ScPt5Pb2 (I4/mmm)

ScPt5Pb2 was modelled from ScPd5In2 (I4/mmm) by replacing Pd by Pt, then replacing In by Pb.

The geometry is from r2SCAN (VASP, 450 eV cutoff) under symmetry constraints. Values from PBEsol (VASP) and the machine-learned potential PET-OMAD-S follow a separate relaxation.

Computing times, on virtual CPUs of a shared Intel Xeon server
Method | k-points | One run
r2SCAN (VASP) | 10×10×10 | 3 min on 6 CPUs
PBEsol (VASP) | 10×10×10 | 3 min on 2 CPUs
SCAN+rVV10 (VASP) | 10×10×10 | 2.6 min on 6 CPUs
PET-OMAD-S | n/a | under 1 s on 1 CPU
One run is the wall time to compute the 8-atom cell from scratch, at fixed geometry with those k-points, plus any analysis of its bands, orbitals and charges, which differs between methods.

An atom moved by 1.1 Å as the cell relaxed, so its bonds may not be those that it was built with. The cell's proportions changed by 41% as it relaxed. The density of states is a broadened average over interpolated bands, and can be 20% or more from the value at the Fermi level itself.

The crystal is tetragonal (I4/mmm). Its primitive cell in extended XYZ format, in Å:
8
Lattice="0 -3.9389 0 -3.9389 0 0 1.9694 -1.9694 -10.6813" pbc="T T T"
Sc 0 0 0
Pt -1.969 -1.969 0
Pt -1.969 -3.939 -8.663
Pt 0 -1.969 -2.018
Pt 0 -1.969 -8.663
Pt -1.969 -3.939 -2.018
Pb -1.969 -1.969 -4.051
Pb 0 -3.939 -6.631

Property | r2SCAN | PBEsol | PET-OMAD-S
Formation energy (eV/atom) | −0.629 | −0.539 | −0.532
Volume per atom (Å³) | 20.71 | 19.90 | 19.69
Bulk modulus (GPa) | n/a | n/a | 66
Density of states at E_F (states/eV per atom) | 0.56 | 0.59 | n/a

It has no band gap in r2SCAN, and the states at the Fermi level are mainly Pt d.

At 0 K, PET-OMAD-S finds no imaginary vibration in a supercell of 32 atoms.